Relaxed structures: Cd5HgTe6

In Cd5HgTe6, one Cd atom in 10 (site 4 of 5) was replaced by Mn or Bi. All runs used one cell of 24 atoms, in which the atoms and the lattice relaxed.

Cd5HgTe6 (P1), relaxed in r2SCAN:
24
Lattice="-2.6792 -4.6405 7.5757 2.6784 -4.6406 -7.576 12.0482 2.3213 -0.0022" pbc="T T T"
Cd 5.354 -4.64 -3.789
Cd 1.338 -2.32 -3.788
Cd 9.374 -2.32 -3.784
Te 8.032 -4.64 -2.849
Te 4.017 -2.32 -2.843
Te 12.05 -2.319 -2.844
Cd 4.012 -6.96 -0.005
Hg 8.032 -4.64 -0.001
Cd 4.012 -2.32 -0.005
Cd 12.047 -2.32 -0.005
Hg 8.032 0 -0.001
Te 2.677 -4.64 0.946
Te 10.717 -4.64 0.947
Te 2.678 0.001 0.946
Te 10.717 0.001 0.947
Te 6.685 -6.96 0.951
Te 6.685 -2.32 0.951
Cd 2.675 -4.64 3.787
Cd -1.34 -2.32 3.788
Cd 6.695 -2.32 3.792
Te 5.354 -4.64 4.727
Te 1.338 -2.32 4.733
Te 9.372 -2.319 4.732
Cd 9.368 -2.32 7.57

Cd5HgTe6 (P1), relaxed in PBEsol:
24
Lattice="-2.655 -4.592 7.4996 2.6541 -4.5916 -7.4996 11.9255 2.297 -0.0071" pbc="T T T"
Cd 5.301 -4.591 -3.752
Cd 9.279 -2.295 -3.75
Cd 1.327 -2.296 -3.749
Te 7.951 -4.591 -2.823
Te 3.978 -2.295 -2.815
Te 11.928 -2.295 -2.819
Cd 3.97 -6.887 -0.006
Cd 0 -4.592 -0.003
Hg 7.95 -4.591 -0.004
Cd 3.971 -2.295 -0.006
Hg 7.95 0 -0.004
Te 6.616 -6.887 0.939
Te 2.65 -4.591 0.936
Te 10.607 -4.591 0.933
Te 6.616 -2.295 0.939
Te 2.65 0.001 0.936
Te 10.608 0.001 0.933
Cd 2.646 -4.592 3.747
Cd 6.625 -2.295 3.75
Cd -1.328 -2.296 3.75
Te 5.297 -4.591 4.677
Te 1.323 -2.296 4.684
Te 9.274 -2.295 4.68
Cd -2.655 -4.592 7.497

Mn substituting for Cd (site 4 of 5) in Cd5HgTe6 (P1), 1 in 10, spin-polarized, relaxed in r2SCAN:
24
Lattice="-2.672 -4.6282 7.5539 2.6719 -4.628 -7.5538 12.0114 2.3143 -0.0044" pbc="T T T"
Cd 2.693 -4.627 -7.54
Te 5.353 -4.627 -6.534
Cd 1.36 -6.936 -3.77
Mn 5.33 -4.626 -3.778
Cd 1.342 -2.321 -3.779
Cd 9.327 -2.328 -3.773
Te 4.049 -6.884 -2.854
Te 7.925 -4.632 -2.877
Te 4.038 -2.37 -2.858
Te 12.003 -2.319 -2.842
Cd 3.994 -6.949 -0.01
Hg 7.995 -4.629 -0.027
Cd 3.996 -2.306 -0.011
Cd 12.007 -2.316 -0.009
Hg 8.01 0 -0.001
Te 6.662 -6.943 0.945
Te 2.667 -4.628 0.943
Te 10.674 -4.631 0.933
Te 10.69 0.002 0.945
Te 6.666 -2.313 0.95
Cd 2.657 -4.629 3.782
Cd 6.678 -2.3 3.79
Te 5.338 -4.625 4.711
Te 9.36 -2.309 4.726

Mn substituting for Cd (site 4 of 5) in Cd5HgTe6 (P1), 1 in 10, spin-polarized, relaxed in PBEsol:
24
Lattice="-2.6436 -4.577 7.4702 2.6437 -4.5765 -7.4699 11.874 2.2882 -0.008" pbc="T T T"
Cd 2.675 -4.575 -7.451
Te 5.299 -4.576 -6.434
Cd 1.355 -6.857 -3.725
Mn 5.267 -4.573 -3.737
Cd 1.331 -2.297 -3.737
Cd 9.213 -2.308 -3.734
Te 7.805 -4.582 -2.858
Te 4.02 -6.788 -2.829
Te 4.004 -2.362 -2.834
Te 11.863 -2.295 -2.815
Cd 3.945 -6.875 -0.014
Hg 7.901 -4.578 -0.037
Cd 3.948 -2.278 -0.015
Cd 11.871 -2.291 -0.014
Hg 7.92 0 -0.003
Te 6.584 -6.867 0.931
Te 2.637 -4.576 0.932
Te 10.55 -4.58 0.917
Te 6.588 -2.288 0.938
Te 10.571 0.002 0.933
Cd 2.621 -4.578 3.742
Cd 6.6 -2.27 3.747
Te 5.276 -4.573 4.657
Te 9.256 -2.282 4.674

Mn substituting for Cd (site 4 of 5) in Cd5HgTe6 (P1), 1 in 10, spin-polarized, relaxed in HSE06:
24
Lattice="-2.6743 -4.632 7.5591 2.6742 -4.634 -7.5603 12.0271 2.3166 -0.0022" pbc="T T T"
Cd 2.688 -4.633 -7.55
Te 5.356 -4.633 -6.558
Cd 1.353 -6.946 -3.777
Mn 5.34 -4.632 -3.779
Cd 1.342 -2.321 -3.783
Cd 9.343 -2.328 -3.776
Te 4.043 -6.907 -2.852
Te 7.958 -4.636 -2.863
Te 4.036 -2.359 -2.854
Te 12.022 -2.32 -2.842
Cd 4.003 -6.954 -0.008
Hg 8.005 -4.634 -0.017
Cd 4.004 -2.311 -0.008
Cd 12.022 -2.317 -0.006
Hg 8.018 0 -0.001
Te 6.677 -6.952 0.943
Te 2.671 -4.632 0.943
Te 10.684 -4.635 0.934
Te 6.68 -2.316 0.947
Te 10.696 0.001 0.944
Cd 2.666 -4.633 3.784
Cd 6.685 -2.306 3.79
Te 5.347 -4.631 4.72
Te 9.368 -2.313 4.729

Bi substituting for Cd (site 4 of 5) in Cd5HgTe6 (P1), 1 in 10, relaxed in r2SCAN:
24
Lattice="-2.757 -4.6769 7.6027 2.6924 -4.717 -7.6503 12.2222 2.4323 -0.0075" pbc="T T T"
Bi 5.411 -4.73 -3.868
Cd 9.543 -2.187 -3.876
Cd 13.553 0.067 -3.84
Te 12.221 -2.267 -2.896
Te 8.301 -4.55 -2.846
Te 4.029 -2.254 -2.812
Cd 4.055 -6.996 -0.008
Cd 12.183 -2.266 -0.037
Hg 8.111 0.073 0.002
Cd 12.143 2.401 -0.027
Hg 8.137 -4.608 0.071
Cd 4.104 -2.396 0.051
Te 2.702 -0.007 0.751
Te 6.739 -6.965 0.887
Te 2.667 -4.692 0.916
Te 10.886 -4.619 0.925
Te 6.771 -2.266 0.948
Te 10.846 0.06 0.928
Cd 2.728 -4.671 3.763
Cd 6.731 -2.257 3.784
Cd 10.709 0.047 3.77
Te 5.389 -4.59 4.719
Te 9.42 -2.301 4.725
Te 1.171 -2.497 4.785

Bi substituting for Cd (site 4 of 5) in Cd5HgTe6 (P1), 1 in 10, relaxed in PBEsol:
24
Lattice="-2.7227 -4.6338 7.5267 2.6706 -4.6645 -7.5639 12.091 2.3921 -0.0108" pbc="T T T"
Bi 5.351 -4.678 -3.817
Cd 9.444 -2.185 -3.832
Te 12.092 -2.261 -2.86
Te 8.22 -4.531 -2.815
Te 3.973 -2.215 -2.783
Cd 4.027 -6.915 0.011
Cd 12.056 -2.258 -0.032
Hg 8.042 0.058 0.005
Hg 8.052 -4.576 0.058
Cd 4.061 -2.362 0.051
Te 2.672 0.006 0.735
Te 6.686 -6.91 0.885
Te 2.644 -4.637 0.91
Te 10.764 -4.584 0.913
Te 6.707 -2.255 0.93
Te 10.737 0.047 0.921
Cd 2.713 -4.632 3.725
Cd 10.677 -4.581 3.724
Cd 6.666 -2.265 3.737
Cd 10.604 0.03 3.735
Te 5.345 -4.567 4.681
Te 1.167 -2.489 4.75
Te 9.323 -2.293 4.679
Cd 9.29 -2.265 7.5

Bi substituting for Cd (site 4 of 5) in Cd5HgTe6 (P1), 1 in 10, relaxed in HSE06 (doubtful: this method may have relaxed the cell to another structure than the given one):
24
Lattice="-2.56 -4.6646 7.6622 2.5461 -4.6763 -7.676 12.0504 2.3528 0.2018" pbc="T T T"
Bi 5.127 -4.686 -4.222
Cd 9.28 -2.392 -3.575
Cd 13.299 0.008 -3.581
Te 3.958 -2.278 -2.819
Te 11.997 -2.336 -2.639
Te 7.877 -4.639 -2.547
Cd 0.023 -4.663 0.015
Cd 4.144 -6.918 0.05
Cd 4.16 -2.409 0.051
Hg 7.978 0.019 0.207
Hg 8.17 -4.65 0.266
Te 2.669 0 0.433
Te 2.719 -4.659 1.017
Te 10.715 0.016 1.148
Te 6.72 -6.984 1.214
Te 10.837 -4.661 1.241
Te 6.72 -2.322 1.199
Cd 2.845 -4.675 3.883
Cd 6.639 -2.235 4.048
Cd 10.741 0.022 4.006
Te 1.384 -2.407 4.83
Te 9.359 -2.305 4.896
Te 5.443 -4.655 4.995
Cd 9.361 -2.324 7.726
